Relaxed structures: GaB3N2P2

In GaB3N2P2, every Ga atom was replaced by Al or In. Each began in the structure of GaB3N2P2, and the atoms and the lattice relaxed within its symmetry.

GaB3N2P2 (P3m1), unstable to distortion according to a learned potential, relaxed in PBE+D3(BJ) (VASP):
{"group": "P3m1", "cell": {"a": 2.579, "c": 15.774}, "sites": [["B", "1a", 0, 0, 0.0416], ["B", "1a", 0, 0, 0.5349], ["B", "1b", "1/3", "2/3", 0.744], ["Ga", "1b", "1/3", "2/3", 0.3176], ["N", "1b", "1/3", "2/3", 0.5347], ["N", "1c", "2/3", "1/3", 0.7431], ["P", "1b", "1/3", "2/3", 0.9498], ["P", "1c", "2/3", "1/3", 0.1343]]}

AlB3N2P2 (P3m1), relaxed in PBE+D3(BJ) (VASP):
{"group": "P3m1", "cell": {"a": 2.605, "c": 14.466}, "sites": [["Al", "1b", "1/3", "2/3", 0.3116], ["B", "1a", 0, 0, 0.0599], ["B", "1a", 0, 0, 0.5153], ["B", "1b", "1/3", "2/3", 0.7412], ["N", "1b", "1/3", "2/3", 0.5155], ["N", "1c", "2/3", "1/3", 0.7396], ["P", "1b", "1/3", "2/3", 0.9626], ["P", "1c", "2/3", "1/3", 0.1542]]}

InB3N2P2 (P3m1), unstable to distortion according to a learned potential, relaxed in PBE+D3(BJ) (VASP):
{"group": "P3m1", "cell": {"a": 2.643, "c": 16.119}, "sites": [["B", "1a", 0, 0, 0.0347], ["B", "1a", 0, 0, 0.5424], ["B", "1b", "1/3", "2/3", 0.7476], ["In", "1b", "1/3", "2/3", 0.3176], ["N", "1b", "1/3", "2/3", 0.542], ["N", "1c", "2/3", "1/3", 0.7464], ["P", "1b", "1/3", "2/3", 0.9481], ["P", "1c", "2/3", "1/3", 0.1212]]}

InB3N2P2 (P3m1), held on the lattice of GaB3N2P2, relaxed in PBE+D3(BJ) (VASP):
{"group": "P3m1", "cell": {"a": 2.582, "c": 15.704}, "sites": [["B", "1a", 0, 0, 0.0323], ["B", "1a", 0, 0, 0.5453], ["B", "1b", "1/3", "2/3", 0.7446], ["In", "1b", "1/3", "2/3", 0.3245], ["N", "1b", "1/3", "2/3", 0.5448], ["N", "1c", "2/3", "1/3", 0.7431], ["P", "1b", "1/3", "2/3", 0.9407], ["P", "1c", "2/3", "1/3", 0.1247]]}
